Magnetic moments of EuRuSi (Pnma)

The starting structure is that of TmRuSi (Pnma), with Tm replaced by Eu.

Method
VASP relaxed the atoms and the lattice in PBE+U, with PBE PAW potentials (Si, Ru_pv, Eu), a 520 eV cutoff, Gaussian smearing of 0.1 eV, U = 6 eV on Eu f and 4×6×4 k-points along the computed cell's own vectors. The spins are collinear and spin–orbit coupling is left out, so no moment has an orbital part. An atom's moment is the part within a sphere round it, so the atoms' moments needn't add up to the cell's. In a test, a search of spin orders like the one below ended with antiparallel spins for three in four known antiferromagnets, and with parallel ones for seven in eight ferromagnets.

Computing times, on virtual CPUs of a shared Intel Xeon server
Method | k-points | Work | Runs | Total CPU time
PBE+U (VASP) | 4×6×4 | 1 cell of 12 atoms, relaxed | 7 | 48 h
A total includes any relaxation, mostly from another method's geometry, and further runs for band edges, spin states, other properties or references, whose cells and meshes can differ.

The PBE+U formation energy is against the pure elements, each relaxed by the same method, and has no fitted corrections. In a test on known compounds, such values lay typically 0.05 eV per atom from measured enthalpies, and over 0.18 in one case of ten. It doesn't show whether the crystal is stable against other compounds.

Structure
The crystal is orthorhombic (Pnma). Its 12-atom cell in POSCAR format:
EuRuSi
1.0
7.5371 0 0
0 4.4287 0
0 0 6.8968
Si Ru Eu
4 4 4
Direct
0.3194 0.25 0.1074
0.6806 0.75 0.8926
0.8194 0.25 0.3926
0.1806 0.75 0.6074
0.8583 0.75 0.5725
0.1417 0.25 0.4275
0.3583 0.75 0.9275
0.6417 0.25 0.0725
0.9855 0.25 0.8315
0.0145 0.75 0.1685
0.4855 0.25 0.6685
0.5145 0.75 0.3315

Spin moments in μB, in the same order of atoms:
PBE+U: −0.01 −0.01 −0.01 −0.01 −0.06 −0.06 −0.06 −0.06 6.71 6.71 6.71 6.71

Results
Property | Method and value
Net spin moment of the 12-atom cell | PBE+U gives 28.25 μB
Formation energy | PBE+U gives −0.406 eV/atom
Volume | PBE+U gives 19.18 Å³ per atom

In PBE+U the state given has parallel spins, and no gap or one of under 0.1 eV. Its spins started with sizes of 7 μB on Eu. The crystal was first relaxed from a start with parallel spins, and two other patterns of signs were then tried at that geometry. The first state is the one given. The nearest other had antiparallel spins that cancel, and lay within 1 meV per atom of Eu of it, above or below. So small a difference leaves the true order open. The relaxation kept the symmetry of the atoms and their starting spins. Any distortions of under 0.02 Å were then averaged out.